Relaxed structures: KLaTi2O6

In KLaTi2O6, every Ti atom was replaced by Zr, Sn or Hf. Each began in the structure of KLaTi2O6, and the atoms and the lattice relaxed within its symmetry.

KLaTi2O6 (P4/mmm), relaxed in r2SCAN (VASP):
{"group": "P4/mmm", "cell": {"a": 3.906, "c": 7.839}, "sites": [["K", "1b", 0, 0, 0.5], ["La", "1a", 0, 0, 0], ["O", "1c", 0.5, 0.5, 0], ["O", "1d", 0.5, 0.5, 0.5], ["O", "4i", 0, 0.5, 0.2298], ["Ti", "2h", 0.5, 0.5, 0.2569]]}

KLaTi2O6 (P4/mmm), relaxed in revTPSS (VASP):
{"group": "P4/mmm", "cell": {"a": 3.919, "c": 7.868}, "sites": [["K", "1b", 0, 0, 0.5], ["La", "1a", 0, 0, 0], ["O", "1c", 0.5, 0.5, 0], ["O", "1d", 0.5, 0.5, 0.5], ["O", "4i", 0, 0.5, 0.2285], ["Ti", "2h", 0.5, 0.5, 0.256]]}

KLaZr2O6 (P4/mmm), unstable to distortion according to a learned potential, relaxed in r2SCAN (VASP):
{"group": "P4/mmm", "cell": {"a": 4.116, "c": 8.335}, "sites": [["K", "1b", 0, 0, 0.5], ["La", "1a", 0, 0, 0], ["O", "1c", 0.5, 0.5, 0], ["O", "1d", 0.5, 0.5, 0.5], ["O", "4i", 0, 0.5, 0.2161], ["Zr", "2h", 0.5, 0.5, 0.2523]]}

KLaZr2O6 (P4/mmm), unstable to distortion according to a learned potential, relaxed in revTPSS (VASP):
{"group": "P4/mmm", "cell": {"a": 4.122, "c": 8.359}, "sites": [["K", "1b", 0, 0, 0.5], ["La", "1a", 0, 0, 0], ["O", "1c", 0.5, 0.5, 0], ["O", "1d", 0.5, 0.5, 0.5], ["O", "4i", 0, 0.5, 0.2147], ["Zr", "2h", 0.5, 0.5, 0.2518]]}

KLaSn2O6 (P4/mmm), unstable to distortion according to a learned potential, relaxed in r2SCAN (VASP):
{"group": "P4/mmm", "cell": {"a": 4.054, "c": 8.168}, "sites": [["K", "1b", 0, 0, 0.5], ["La", "1a", 0, 0, 0], ["O", "1c", 0.5, 0.5, 0], ["O", "1d", 0.5, 0.5, 0.5], ["O", "4i", 0, 0.5, 0.219], ["Sn", "2h", 0.5, 0.5, 0.2544]]}

KLaSn2O6 (P4/mmm), unstable to distortion according to a learned potential, relaxed in revTPSS (VASP):
{"group": "P4/mmm", "cell": {"a": 4.079, "c": 8.241}, "sites": [["K", "1b", 0, 0, 0.5], ["La", "1a", 0, 0, 0], ["O", "1c", 0.5, 0.5, 0], ["O", "1d", 0.5, 0.5, 0.5], ["O", "4i", 0, 0.5, 0.2156], ["Sn", "2h", 0.5, 0.5, 0.2537]]}

KLaHf2O6 (P4/mmm), unstable to distortion according to a learned potential, relaxed in r2SCAN (VASP):
{"group": "P4/mmm", "cell": {"a": 4.079, "c": 8.236}, "sites": [["Hf", "2h", 0.5, 0.5, 0.2531], ["K", "1b", 0, 0, 0.5], ["La", "1a", 0, 0, 0], ["O", "1c", 0.5, 0.5, 0], ["O", "1d", 0.5, 0.5, 0.5], ["O", "4i", 0, 0.5, 0.2196]]}

KLaHf2O6 (P4/mmm), unstable to distortion according to a learned potential, relaxed in revTPSS (VASP):
{"group": "P4/mmm", "cell": {"a": 4.089, "c": 8.267}, "sites": [["Hf", "2h", 0.5, 0.5, 0.2525], ["K", "1b", 0, 0, 0.5], ["La", "1a", 0, 0, 0], ["O", "1c", 0.5, 0.5, 0], ["O", "1d", 0.5, 0.5, 0.5], ["O", "4i", 0, 0.5, 0.218]]}

KLaHf2O6 (P4/mmm), held on the lattice of KLaTi2O6, relaxed in r2SCAN (VASP):
{"group": "P4/mmm", "cell": {"a": 3.906, "c": 7.839}, "sites": [["Hf", "2h", 0.5, 0.5, 0.2551], ["K", "1b", 0, 0, 0.5], ["La", "1a", 0, 0, 0], ["O", "1c", 0.5, 0.5, 0], ["O", "1d", 0.5, 0.5, 0.5], ["O", "4i", 0, 0.5, 0.2199]]}

KLaHf2O6 (P4/mmm), held on the lattice of KLaTi2O6, relaxed in revTPSS (VASP):
{"group": "P4/mmm", "cell": {"a": 3.919, "c": 7.868}, "sites": [["Hf", "2h", 0.5, 0.5, 0.2547], ["K", "1b", 0, 0, 0.5], ["La", "1a", 0, 0, 0], ["O", "1c", 0.5, 0.5, 0], ["O", "1d", 0.5, 0.5, 0.5], ["O", "4i", 0, 0.5, 0.2183]]}
